Computed properties of Zr4LiAlC2 (P-6m2)

Zr4LiAlC2 was built from Ti4CdAlC2 (P-6m2; itself made from Ti2AlC by substitution) by replacing Ti by Zr, then replacing Cd by Li.

We optimised the atoms and lattice with plane-wave PBE in VASP, keeping the symmetry. For comparison we relaxed it with the machine-learned potential PET-OMat-S.

Computing times, on virtual CPUs of a shared server
Method | k-points | One run
PBE (VASP) | 12×12×3 | 2.8 min on 1 CPU
PET-OMat-S | n/a | under 1 s on 1 CPU
One run is the wall time to compute the 8-atom cell from scratch, at fixed geometry with those k-points, plus any analysis of its bands, orbitals and charges, which differs between methods.

The density of states is a broadened average over interpolated bands, and can be 20% or more from the value at the Fermi level itself. The formation energy's elemental references include diamond-cubic C.

The crystal is hexagonal (P-6m2). Its primitive cell in fractional coordinates:
a, b, c = 3.31, 3.31, 15.386 Å; α, β, γ = 90°, 90°, 120°
C 0.6667 0.3333 0.762
C 0.6667 0.3333 0.238
Al 0.3333 0.6667 0
Zr 0 0 0.8446
Zr 0.3333 0.6667 0.3193
Zr 0.3333 0.6667 0.6807
Zr 0 0 0.1554
Li 0 0 0.5

Formation energy (eV/atom): PBE gives −0.543, PET-OMat-S gives −0.533
Volume per atom (Å³): PBE gives 18.25, PET-OMat-S gives 18.08
Bulk modulus (GPa): PET-OMat-S gives 66
Density of states at E_F (states/eV per atom): PBE gives 0.62

It has no band gap in PBE, and the states at the Fermi level are mainly Zr d.

At 0 K, PET-OMat-S finds it unstable, with imaginary vibration in a supercell of 32 atoms (down to 72i cm⁻¹).